Relaxed structures: In2Ga2AlAs5

A uniaxial stress strained In2Ga2AlAs5 along [11-20]. Positive strain is tensile. Indices refer to the conventional cell of the ordered crystal (R3m). The atoms and the rest of the lattice relaxed, so that the only stress is the imposed one.

In2Ga2AlAs5 (R3m), -0.5% uniaxial strain along [11-20], relaxed in PBEsol (VASP):
{"group": "Cm", "cell": {"a": 7.163, "b": 4.108, "c": 17.068, "beta": 98.16}, "sites": [["Al", "2a", 0.1012, 0.5, 0.8041], ["As", "2a", 0.0471, 0, 0.1401], ["As", "2a", 0.1502, 0.5, 0.9499], ["As", "2a", 0.2534, 0, 0.7593], ["As", "2a", 0.3485, 0.5, 0.5447], ["As", "2a", 0.4517, 0, 0.3545], ["Ga", "2a", 0.2998, 0.5, 0.3999], ["Ga", "2a", 0.4984, 0.5, 0.9955], ["In", "2a", 0.2006, 0, 0.6033], ["In", "2a", 0.3992, 0, 0.1987]]}

In2Ga2AlAs5 (R3m), +0.5% uniaxial strain along [11-20], relaxed in PBEsol (VASP):
{"group": "Cm", "cell": {"a": 7.138, "b": 4.149, "c": 17.026, "beta": 97.91}, "sites": [["Al", "2a", 0.1015, 0.5, 0.8039], ["As", "2a", 0.0463, 0, 0.1403], ["As", "2a", 0.1499, 0.5, 0.95], ["As", "2a", 0.2528, 0, 0.7594], ["As", "2a", 0.348, 0.5, 0.5449], ["As", "2a", 0.4514, 0, 0.3546], ["Ga", "2a", 0.3002, 0.5, 0.3998], ["Ga", "2a", 0.4987, 0.5, 0.9954], ["In", "2a", 0.2015, 0, 0.6031], ["In", "2a", 0.3998, 0, 0.1985]]}

In2Ga2AlAs5 (R3m), +1% uniaxial strain along [11-20], relaxed in PBEsol (VASP):
{"group": "Cm", "cell": {"a": 7.126, "b": 4.17, "c": 17.005, "beta": 97.78}, "sites": [["Al", "2a", 0.1016, 0.5, 0.8038], ["As", "2a", 0.0461, 0, 0.1404], ["As", "2a", 0.1497, 0.5, 0.9501], ["As", "2a", 0.2525, 0, 0.7595], ["As", "2a", 0.3478, 0.5, 0.545], ["As", "2a", 0.4512, 0, 0.3547], ["Ga", "2a", 0.3003, 0.5, 0.3998], ["Ga", "2a", 0.4989, 0.5, 0.9954], ["In", "2a", 0.2019, 0, 0.603], ["In", "2a", 0.4001, 0, 0.1984]]}

In2Ga2AlAs5 (R3m), +1% uniaxial strain along [11-20], other dimensions held, relaxed in PBEsol (VASP):
{"group": "Cm", "cell": {"a": 7.151, "b": 4.17, "c": 17.047, "beta": 98.04}, "sites": [["Al", "2a", 0.3986, 0, 0.1961], ["As", "2a", 0.0489, 0.5, 0.6453], ["As", "2a", 0.1521, 0, 0.455], ["As", "2a", 0.2476, 0.5, 0.2405], ["As", "2a", 0.3503, 0, 0.05], ["As", "2a", 0.4537, 0.5, 0.8595], ["Ga", "2a", 0.0011, 0, 0.0046], ["Ga", "2a", 0.1998, 0, 0.6002], ["In", "2a", 0.0998, 0.5, 0.8017], ["In", "2a", 0.2982, 0.5, 0.397]]}
